Relaxed structures: SnZrCl6

In SnZrCl6, one Sn atom in 4 was replaced by Al, Ag or Sb. All runs used one cell of 32 atoms, in which the atoms and the lattice relaxed.

SnZrCl6 (R-3), relaxed in r2SCAN (our DFT code):
{"group": "R-3", "cell": {"a": 6.542, "c": 18.157}, "sites": [["Cl", "18f", 0.0136, 0.3657, 0.5884], ["Sn", "3b", 0, 0, 0.5], ["Zr", "3a", 0, 0, 0]]}

SnZrCl6 (R-3), relaxed in BEEF-vdW (VASP):
{"group": "R-3", "cell": {"a": 6.673, "c": 18.423}, "sites": [["Cl", "18f", 0.0159, 0.3143, 0.9225], ["Sn", "3b", 0, 0, 0.5], ["Zr", "3a", 0, 0, 0]]}

Al substituting for Sn in SnZrCl6 (R-3), 1 in 4, spin-polarized, relaxed in r2SCAN (our DFT code):
{"group": "R3", "cell": {"a": 12.984, "c": 18.569}, "sites": [["Al", "3a", 0, 0, 0.6535], ["Cl", "9b", 0.0026, 0.6688, 0.4019], ["Cl", "9b", 0.0096, 0.1606, 0.0682], ["Cl", "9b", 0.0159, 0.341, 0.2558], ["Cl", "9b", 0.0166, 0.8342, 0.2445], ["Cl", "9b", 0.0226, 0.2009, 0.4146], ["Cl", "9b", 0.1511, 0.0138, 0.734], ["Cl", "9b", 0.153, 0.1464, 0.5896], ["Cl", "9b", 0.1617, 0.1514, 0.9131], ["Sn", "9b", 0.0022, 0.5003, 0.501], ["Zr", "3a", 0, 0, 0.996], ["Zr", "9b", 0.0064, 0.5055, 0.9986]]}

Al substituting for Sn in SnZrCl6 (R-3), 1 in 4, spin-polarized, relaxed in PBEsol (our DFT code):
{"group": "R3", "cell": {"a": 12.928, "c": 18.283}, "sites": [["Al", "3a", 0, 0, 0.6549], ["Cl", "9b", 0.0023, 0.6678, 0.4005], ["Cl", "9b", 0.0073, 0.1595, 0.0714], ["Cl", "9b", 0.0174, 0.3428, 0.2549], ["Cl", "9b", 0.0189, 0.8357, 0.2437], ["Cl", "9b", 0.0249, 0.2055, 0.4158], ["Cl", "9b", 0.152, 0.0149, 0.7356], ["Cl", "9b", 0.1526, 0.1466, 0.5893], ["Cl", "9b", 0.1607, 0.1523, 0.9152], ["Sn", "9b", 0.1645, 0.3334, 0.831], ["Zr", "3a", 0, 0, 0.9949], ["Zr", "9b", 0.0051, 0.5051, 0.9972]]}

Al substituting for Sn in SnZrCl6 (R-3), 1 in 4, spin-polarized, relaxed in BEEF-vdW (VASP):
{"group": "R3", "cell": {"a": 13.182, "c": 18.795}, "sites": [["Al", "3a", 0, 0, 0.6512], ["Cl", "9b", 0.0017, 0.6603, 0.0687], ["Cl", "9b", 0.0091, 0.1592, 0.0687], ["Cl", "9b", 0.0163, 0.3412, 0.2549], ["Cl", "9b", 0.0193, 0.8358, 0.2456], ["Cl", "9b", 0.0201, 0.197, 0.4121], ["Cl", "9b", 0.1516, 0.0134, 0.7329], ["Cl", "9b", 0.1534, 0.1452, 0.5894], ["Cl", "9b", 0.1613, 0.149, 0.9145], ["Sn", "9b", 0.0054, 0.5054, 0.5024], ["Zr", "3a", 0, 0, 0.9982], ["Zr", "9b", 0.0078, 0.5035, 0.9987]]}

Ag substituting for Sn in SnZrCl6 (R-3), 1 in 4, relaxed in r2SCAN (our DFT code):
{"group": "R-3", "cell": {"a": 12.949, "c": 17.903}, "sites": [["Ag", "3b", 0, 0, 0.5], ["Cl", "18f", 0.0045, 0.6768, 0.4128], ["Cl", "18f", 0.0088, 0.1613, 0.0792], ["Cl", "18f", 0.011, 0.84, 0.2536], ["Cl", "18f", 0.0137, 0.1809, 0.4125], ["Sn", "9d", 0, 0.5, 0.5], ["Zr", "3a", 0, 0, 0], ["Zr", "9e", 0, 0.5, 0]]}

Ag substituting for Sn in SnZrCl6 (R-3), 1 in 4, relaxed in PBEsol (our DFT code):
{"group": "R-3", "cell": {"a": 12.873, "c": 17.671}, "sites": [["Ag", "3b", 0, 0, 0.5], ["Cl", "18f", 0.0033, 0.6756, 0.411], ["Cl", "18f", 0.01, 0.1619, 0.0795], ["Cl", "18f", 0.013, 0.8414, 0.2527], ["Cl", "18f", 0.0155, 0.1793, 0.4141], ["Sn", "9d", 0, 0.5, 0.5], ["Zr", "3a", 0, 0, 0], ["Zr", "9e", 0, 0.5, 0]]}

Ag substituting for Sn in SnZrCl6 (R-3), 1 in 4, relaxed in BEEF-vdW (VASP):
{"group": "R-3", "cell": {"a": 13.242, "c": 18.217}, "sites": [["Ag", "3b", 0, 0, 0.5], ["Cl", "18f", 0.0052, 0.6587, 0.0793], ["Cl", "18f", 0.008, 0.1584, 0.0782], ["Cl", "18f", 0.0127, 0.8387, 0.2547], ["Cl", "18f", 0.0151, 0.1831, 0.4109], ["Sn", "9d", 0, 0.5, 0.5], ["Zr", "3a", 0, 0, 0], ["Zr", "9e", 0, 0.5, 0]]}

Sb substituting for Sn in SnZrCl6 (R-3), 1 in 4, spin-polarized, relaxed in r2SCAN (our DFT code):
{"group": "R3", "cell": {"a": 13.038, "c": 18.128}, "sites": [["Cl", "9b", 0.0044, 0.6803, 0.4098], ["Cl", "9b", 0.0083, 0.1779, 0.4131], ["Cl", "9b", 0.0107, 0.161, 0.0785], ["Cl", "9b", 0.0137, 0.341, 0.2559], ["Cl", "9b", 0.0164, 0.8432, 0.2536], ["Cl", "9b", 0.1612, 0.1501, 0.9219], ["Cl", "9b", 0.1625, 0.6748, 0.2524], ["Cl", "9b", 0.1744, 0.0179, 0.7453], ["Sb", "3a", 0, 0, 0.4989], ["Sn", "9b", 0.1669, 0.8329, 0.8329], ["Zr", "3a", 0, 0, 0.9996], ["Zr", "9b", 0.166, 0.8327, 0.3328]]}

Sb substituting for Sn in SnZrCl6 (R-3), 1 in 4, spin-polarized, relaxed in PBEsol (our DFT code):
{"group": "R3", "cell": {"a": 12.954, "c": 17.866}, "sites": [["Cl", "9b", 0.0045, 0.6796, 0.4105], ["Cl", "9b", 0.0087, 0.1788, 0.4151], ["Cl", "9b", 0.0111, 0.1613, 0.0795], ["Cl", "9b", 0.0132, 0.3417, 0.257], ["Cl", "9b", 0.017, 0.8437, 0.2543], ["Cl", "9b", 0.1614, 0.1501, 0.9219], ["Cl", "9b", 0.1631, 0.6752, 0.2524], ["Cl", "9b", 0.1734, 0.0176, 0.7467], ["Sb", "3a", 0, 0, 0.5005], ["Sn", "9b", 0.0002, 0.5001, 0.5005], ["Zr", "3a", 0, 0, 0.0007], ["Zr", "9b", 0, 0.5001, 0.0004]]}

Sb substituting for Sn in SnZrCl6 (R-3), 1 in 4, spin-polarized, relaxed in BEEF-vdW (VASP):
{"group": "R3", "cell": {"a": 13.296, "c": 18.388}, "sites": [["Cl", "9b", 0.0063, 0.6813, 0.4101], ["Cl", "9b", 0.0093, 0.1583, 0.0791], ["Cl", "9b", 0.0112, 0.1781, 0.4137], ["Cl", "9b", 0.015, 0.3386, 0.2578], ["Cl", "9b", 0.0166, 0.8417, 0.2555], ["Cl", "9b", 0.1586, 0.1487, 0.9238], ["Cl", "9b", 0.1629, 0.6773, 0.2537], ["Cl", "9b", 0.1753, 0.4885, 0.4123], ["Sb", "3a", 0, 0, 0.4972], ["Sn", "9b", 0.1676, 0.3356, 0.8335], ["Zr", "3a", 0, 0, 0], ["Zr", "9b", 0.1651, 0.831, 0.3332]]}
